Relaxed structures: K3InP2

In K3InP2, every K atom was replaced by Na, Rb or Cs. Each began in the structure of K3InP2, and the atoms and the lattice relaxed within its symmetry.

K3InP2 (Ibam), relaxed in r2SCAN:
{"group": "Ibam", "cell": {"a": 7.677, "b": 14.5, "c": 6.801}, "sites": [["In", "4b", 0, 0.5, 0.25], ["K", "4a", 0, 0, 0.25], ["K", "8j", 0.2002, 0.3162, 0.5], ["P", "8j", 0.1894, 0.4031, 0]]}

K3InP2 (Ibam), relaxed in r2SCAN+D4+SOC:
{"group": "Ibam", "cell": {"a": 7.62, "b": 14.468, "c": 6.773}, "sites": [["In", "4b", 0, 0.5, 0.25], ["K", "4a", 0, 0, 0.25], ["K", "8j", 0.2033, 0.3167, 0.5], ["P", "8j", 0.19, 0.4024, 0]]}

Na3InP2 (Ibam), relaxed in PBEsol:
{"group": "Ibam", "cell": {"a": 6.635, "b": 13.742, "c": 6.426}, "sites": [["In", "4b", 0, 0.5, 0.25], ["Na", "4a", 0, 0, 0.25], ["Na", "8j", 0.1892, 0.3083, 0.5], ["P", "8j", 0.2147, 0.3918, 0]]}

Na3InP2 (Ibam), relaxed in r2SCAN+D4+SOC:
{"group": "Ibam", "cell": {"a": 6.579, "b": 13.767, "c": 6.418}, "sites": [["In", "4b", 0, 0.5, 0.25], ["Na", "4a", 0, 0, 0.25], ["Na", "8j", 0.1973, 0.3101, 0.5], ["P", "8j", 0.2161, 0.391, 0]]}

Rb3InP2 (Ibam), relaxed in PBEsol:
{"group": "Ibam", "cell": {"a": 7.927, "b": 14.821, "c": 6.881}, "sites": [["In", "4b", 0, 0.5, 0.25], ["P", "8j", 0.1823, 0.4065, 0], ["Rb", "4a", 0, 0, 0.25], ["Rb", "8j", 0.2023, 0.3178, 0.5]]}

Rb3InP2 (Ibam), relaxed in r2SCAN+D4+SOC:
{"group": "Ibam", "cell": {"a": 7.958, "b": 14.93, "c": 6.913}, "sites": [["In", "4b", 0, 0.5, 0.25], ["P", "8j", 0.1807, 0.4063, 0], ["Rb", "4a", 0, 0, 0.25], ["Rb", "8j", 0.2097, 0.319, 0.5]]}

Cs3InP2 (Ibam), relaxed in PBEsol:
{"group": "Ibam", "cell": {"a": 8.178, "b": 15.361, "c": 6.982}, "sites": [["Cs", "4a", 0, 0, 0.25], ["Cs", "8j", 0.2122, 0.3217, 0.5], ["In", "4b", 0, 0.5, 0.25], ["P", "8j", 0.174, 0.4098, 0]]}

Cs3InP2 (Ibam), relaxed in r2SCAN+D4+SOC:
{"group": "Ibam", "cell": {"a": 8.278, "b": 15.538, "c": 7.056}, "sites": [["Cs", "4a", 0, 0, 0.25], ["Cs", "8j", 0.2161, 0.3215, 0.5], ["In", "4b", 0, 0.5, 0.25], ["P", "8j", 0.1714, 0.4106, 0]]}

Rb3InP2 (Ibam), held on the lattice of K3InP2, relaxed in r2SCAN:
{"group": "Ibam", "cell": {"a": 7.677, "b": 14.502, "c": 6.801}, "sites": [["In", "4b", 0, 0.5, 0.25], ["P", "8j", 0.1831, 0.4025, 0], ["Rb", "4a", 0, 0, 0.25], ["Rb", "8j", 0.2274, 0.3214, 0.5]]}

Rb3InP2 (Ibam), held on the lattice of K3InP2, relaxed in PBEsol:
{"group": "Ibam", "cell": {"a": 7.62, "b": 14.383, "c": 6.758}, "sites": [["In", "4b", 0, 0.5, 0.25], ["P", "8j", 0.185, 0.4022, 0], ["Rb", "4a", 0, 0, 0.25], ["Rb", "8j", 0.2212, 0.3204, 0.5]]}

Rb3InP2 (Ibam), held on the lattice of K3InP2, relaxed in r2SCAN+D4+SOC:
{"group": "Ibam", "cell": {"a": 7.62, "b": 14.468, "c": 6.773}, "sites": [["In", "4b", 0, 0.5, 0.25], ["P", "8j", 0.1834, 0.4017, 0], ["Rb", "4a", 0, 0, 0.25], ["Rb", "8j", 0.2307, 0.3217, 0.5]]}
